Trigonal Ti3AlO6 from first principles

Ti3AlO6 was derived from In2O3 (R-3c) by replacing In by Al, then replacing 75% of the Al by Ti in an ordered pattern.

The geometry is from PBEsol (420 eV cutoff) under symmetry constraints. Values from the machine-learned potential MACE-MPA-0 follow a separate relaxation.

Computing times, on virtual CPUs of a shared Intel Xeon (Granite Rapids) server
Method | k-points | One run
PBEsol | 8×8×8 | 1.7 min on 1 CPU
MACE-MPA-0 | n/a | under 1 s on 1 CPU
One run is the wall time to compute the 10-atom cell from scratch, at fixed geometry with those k-points, plus any analysis of its bands, orbitals and charges, which differs between methods.

The density of states is a broadened average over interpolated bands, and can be 20% or more from the value at the Fermi level itself.

data_Ti3AlO6
_symmetry_space_group_name_H-M 'R3'
_symmetry_Int_Tables_number 146
_cell_length_a 4.987
_cell_length_b 4.987
_cell_length_c 13.657
_cell_angle_alpha 90
_cell_angle_beta 90
_cell_angle_gamma 120
loop_
_atom_site_label
_atom_site_fract_x
_atom_site_fract_y
_atom_site_fract_z
O1 0.3122 0.3289 0.2525
O2 0.3673 0.036 0.0797
Ti1 0 0 0.348
Ti2 0 0 0.1539
Al1 0 0 0.6514
Ti3 0 0 0.8499

Property | Method and value
Formation energy (eV/atom) | PBEsol gives −2.956, MACE-MPA-0 gives −3.005
Volume per atom (Å³) | PBEsol gives 9.81, MACE-MPA-0 gives 10.16
Bulk modulus (GPa) | MACE-MPA-0 gives 207
Density of states within 0.4 eV of E_F (states/eV per atom) | PBEsol gives 0.56

It has no band gap in PBEsol, and the states at the Fermi level are mainly Ti d.

At 0 K, MACE-MPA-0 finds no imaginary vibration in a supercell of 80 atoms. Its PBEsol energy of mixing from Al2O3 and Ti2O3 in the R-3c structure is +75 meV/atom.